Relaxed structures: PbGeSTe

In PbGeSTe, one Pb atom in 7 was replaced by In or Bi. All runs used one cell of 28 atoms, in which the atoms and the lattice relaxed.

In substituting for Pb in PbGeSTe (R3m), 1 in 7, relaxed in PBEsol (VASP):
{"group": "R3", "cell": {"a": 10.995, "c": 20.556}, "sites": [["Ge", "3a", 0, 0, 0.4905], ["Ge", "9b", 0.0432, 0.2344, 0.1558], ["Ge", "9b", 0.1475, 0.7181, 0.4904], ["In", "3a", 0, 0, 0.0079], ["Pb", "9b", 0.0504, 0.2395, 0.6746], ["Pb", "9b", 0.1422, 0.7143, 0.0092], ["S", "3a", 0, 0, 0.7491], ["S", "9b", 0.0474, 0.2405, 0.4157], ["S", "9b", 0.1526, 0.7109, 0.7463], ["Te", "3a", 0, 0, 0.2334], ["Te", "9b", 0.0484, 0.2348, 0.9004], ["Te", "9b", 0.1429, 0.7156, 0.2317]]}

Bi substituting for Pb in PbGeSTe (R3m), 1 in 7, relaxed in PBEsol (VASP):
{"group": "R3", "cell": {"a": 10.993, "c": 20.766}, "sites": [["Bi", "3a", 0, 0, 0.0047], ["Ge", "3a", 0, 0, 0.4902], ["Ge", "9b", 0.0535, 0.238, 0.1551], ["Ge", "9b", 0.1473, 0.7193, 0.4901], ["Pb", "9b", 0.0476, 0.2382, 0.6756], ["Pb", "9b", 0.1436, 0.7127, 0.0089], ["S", "3a", 0, 0, 0.7495], ["S", "9b", 0.0476, 0.2391, 0.4164], ["S", "9b", 0.1482, 0.7086, 0.7477], ["Te", "3a", 0, 0, 0.2319], ["Te", "9b", 0.0483, 0.2375, 0.8993], ["Te", "9b", 0.1425, 0.7138, 0.2324]]}
